Crystal record: Na2H3CO4F (P21/m)

Na2H3CO4F was derived from K2H3CO4F (P21/m) by replacing K by Na.

How was it computed?
We optimised the atoms and lattice with plane-wave r2SCAN in VASP, keeping the symmetry. We then ran the hybrid HSE06@PBE (GPAW) on the result. For comparison we relaxed it with PBEsol (Quantum ESPRESSO) and the machine-learned potential SevenNet-0.

Computing times, on virtual CPUs of a shared server
Method | k-points | One run
r2SCAN (VASP) | 4×3×3 | not given
r2SCAN (GPAW) | 4×3×3 | 6.2 min on 8 CPUs
PBEsol (Quantum ESPRESSO) | 4×3×3 | not given
SCAN (VASP) | 4×3×3 | not given
HSE06@PBE (GPAW) | 3×2×2 | 2.6 min on 4 CPUs
SevenNet-0 | n/a | under 1 s on 1 CPU
One run is the wall time to compute the 22-atom cell from scratch, at fixed geometry with those k-points, plus any analysis of its bands, orbitals and charges, which differs between methods.

The formation energy's elemental references include diamond-cubic C.

Where are the atoms?
Monoclinic, P21/m (No. 11), with a = 5.019 Å, b = 6.190 Å, c = 7.106 Å, β = 106.8°
H 2e (0.251, 1/4, 0.364), 2e (0.260, 1/4, 0.144), 2e (0.265, 3/4, 0.097)
C 2e (0.310, 3/4, 0.376)
O 2e (0.133, 1/4, 0.225), 2e (0.430, 1/4, 0.599), 2e (0.184, 3/4, 0.505), 2e (0.142, 3/4, 0.186)
F 2e (0.509, 1/4, 0.016)
Na 4f (0.221, 0.003, 0.769)

Na has 2 F at 2.33 to 2.46 and 4 O at 2.38 to 2.47 Å; C has 3 O at 1.25 to 1.37 Å.

What is known of its stability?
At 0 K, SevenNet-0 finds almost no stiffness against one strain.

What does the calculation predict?
Property | Method and value
Band gap (eV) | r2SCAN gives 5.93, HSE06@PBE gives 7.16, PBEsol gives 4.99
Formation energy (eV/atom) | r2SCAN gives −1.700, PBEsol gives −1.646, SevenNet-0 gives −1.628
Volume per atom (Å³) | r2SCAN gives 9.61, PBEsol gives 9.94, SevenNet-0 gives 10.38
Harmonic-mean electron mass (m_e) | r2SCAN gives 0.582, PBEsol gives 0.584

In r2SCAN the gap is nearly direct; the valence edge is mainly O p; the conduction edge is mainly O s and Na s.